Relaxed structures: HfZrN2Cl2

One point defect at a time was put into a sheet of HfZrN2Cl2: N vacancy (next to 3 Hf and 1 Zr); Hf vacancy. The perfect cell has 24 atoms. Its lattice was held, and the atoms relaxed.

A neutral N vacancy (next to 3 Hf and 1 Zr) in a sheet of HfZrN2Cl2, 24-atom cell, spin-polarized, relaxed in PBEsol (GPAW):
23
Lattice="7.1447 0 0 -3.5723 6.1875 0 0 0 19.2106" pbc="T T F"
Cl 3.572 4.125 6.513
Cl 1.697 1.083 6.568
Cl 5.448 1.083 6.568
Cl 0 4.022 6.568
Hf 0 0.007 8.322
Hf 3.572 0 8.328
Hf -1.78 3.09 8.322
Hf 1.78 3.09 8.322
N 3.572 2.088 8.712
N -1.808 5.144 8.712
N 1.808 5.144 8.712
N 3.572 0 10.431
N 0 0.053 10.418
N -1.74 3.067 10.418
N 1.74 3.067 10.418
Zr 3.572 2.056 10.856
Zr -1.781 5.159 10.856
Zr 1.781 5.159 10.856
Zr 0 2.062 10.987
Cl 3.572 4.125 12.63
Cl 1.809 1.018 12.694
Cl 5.336 1.018 12.694
Cl 0 4.151 12.694

A neutral Hf vacancy in a sheet of HfZrN2Cl2, 24-atom cell, spin-polarized, relaxed in PBEsol (GPAW):
23
Lattice="7.1447 0 0 -3.5723 6.1875 0 0 0 19.2106" pbc="T T F"
Cl 0 4.125 6.447
Cl 1.816 1.048 6.583
Cl 5.329 1.048 6.583
Cl 3.572 4.091 6.583
Hf 3.572 0.038 8.217
Hf 1.819 3.075 8.217
Hf 5.326 3.075 8.217
N 3.572 2.062 8.761
N 0 2.202 8.794
N -1.665 5.086 8.794
N 1.665 5.086 8.794
N 3.572 0.006 10.445
N 1.791 3.091 10.445
N 5.354 3.091 10.445
N 0 0 10.477
Zr 0 2.064 10.879
Zr 3.572 2.062 10.878
Zr -1.785 5.156 10.879
Zr 1.785 5.156 10.879
Cl 1.782 1.029 12.674
Cl 5.363 1.029 12.674
Cl 0 4.125 12.692
Cl 3.572 4.13 12.674
